Relaxed structures: Ga7As4Sb3

In Ga7As4Sb3, a fraction x of the As atoms was replaced by P. Every composition used one cell of 14 atoms with 4 of these sites, and the atoms and the lattice relaxed.

Ga7As4Sb3 (R3), relaxed in r2SCAN+SOC (our DFT code):
{"group": "R3", "cell": {"a": 10.969, "c": 10.154}, "sites": [["As", "3a", 0, 0, 0.0465], ["As", "9b", 0.1431, 0.4298, 0.032], ["Ga", "3a", 0, 0, 0.2905], ["Ga", "9b", 0.0571, 0.8234, 0.9616], ["Ga", "9b", 0.1353, 0.4185, 0.275], ["Sb", "9b", 0.0498, 0.8094, 0.7024]]}

Ga7As4Sb3 (R3), relaxed in PBEsol (CP2K):
{"group": "R3", "cell": {"a": 11.049, "c": 10.231}, "sites": [["As", "3a", 0, 0, 0.0463], ["As", "9b", 0.1428, 0.4305, 0.0316], ["Ga", "3a", 0, 0, 0.2893], ["Ga", "9b", 0.0582, 0.8243, 0.9624], ["Ga", "9b", 0.1375, 0.419, 0.2744], ["Sb", "9b", 0.0512, 0.8098, 0.703]]}

Ga7As3PSb3 (P1), relaxed in PBEsol (CP2K):
14
Lattice="5.4825 3.1624 3.3834 -5.4874 3.1664 3.3876 0.001 -6.3213 3.3785" pbc="T T T"
As -0.001 0.016 0.479
Ga 0.594 -4.04 3.007
Ga -0.005 -0.056 2.961
Ga -3.889 1.503 2.996
Ga 3.237 2.603 2.999
P -0.786 -2.232 3.708
As 2.346 0.42 3.741
As -1.537 1.803 3.68
Ga -0.818 -2.332 6.098
Ga 2.512 0.498 6.232
Ga -1.643 1.863 6.161
Sb 1.587 -1.803 7.114
Sb -2.39 -0.484 7.119
Sb 0.768 2.289 7.141

Ga7As2P2Sb3 (P1), relaxed in r2SCAN+SOC (our DFT code):
14
Lattice="5.4248 3.1342 3.3493 -5.4218 3.1287 3.3496 -0.0032 -6.2561 3.3431" pbc="T T T"
As 0.003 0.011 0.497
Ga 3.208 2.589 2.95
Ga 0.597 -4.009 2.982
Ga -0.055 -0.015 2.971
Ga -3.792 1.493 2.984
P -0.792 -2.218 3.69
As 2.311 0.424 3.67
P -1.53 1.783 3.652
Ga -1.605 1.866 6.031
Ga -0.822 -2.383 6.073
Ga 2.475 0.483 6.133
Sb -2.338 -0.469 7.019
Sb 1.567 -1.786 7.052
Sb 0.769 2.274 7.056

Ga7As2P2Sb3 (P1), relaxed in PBEsol (CP2K):
14
Lattice="5.4509 3.1494 3.3627 -5.4487 3.1431 3.365 -0.0044 -6.284 3.3559" pbc="T T T"
As 0.002 0.026 0.502
Ga 0.592 -4.007 2.983
Ga -0.079 -0.009 2.987
Ga -3.81 1.516 3.008
Ga 3.225 2.596 2.974
P -0.8 -2.222 3.709
As 2.315 0.414 3.675
P -1.54 1.793 3.668
Ga -0.828 -2.403 6.103
Ga 2.5 0.468 6.148
Ga -1.599 1.868 6.055
Sb 1.572 -1.798 7.088
Sb -2.352 -0.473 7.05
Sb 0.789 2.284 7.075

Ga7AsP3Sb3 (R3), relaxed in PBEsol (CP2K):
{"group": "R3", "cell": {"a": 10.818, "c": 10.029}, "sites": [["As", "3a", 0, 0, 0.0514], ["Ga", "3a", 0, 0, 0.2986], ["Ga", "9b", 0.0656, 0.8261, 0.9639], ["Ga", "9b", 0.1287, 0.4134, 0.2694], ["P", "9b", 0.1424, 0.432, 0.0321], ["Sb", "9b", 0.0485, 0.8081, 0.7012]]}

Ga7P4Sb3 (R3), relaxed in r2SCAN+SOC (our DFT code):
{"group": "R3", "cell": {"a": 10.722, "c": 9.929}, "sites": [["Ga", "3a", 0, 0, 0.2924], ["Ga", "9b", 0.0617, 0.8301, 0.9663], ["Ga", "9b", 0.131, 0.4134, 0.2695], ["P", "3a", 0, 0, 0.0514], ["P", "9b", 0.143, 0.4301, 0.0303], ["Sb", "9b", 0.0502, 0.8092, 0.7026]]}
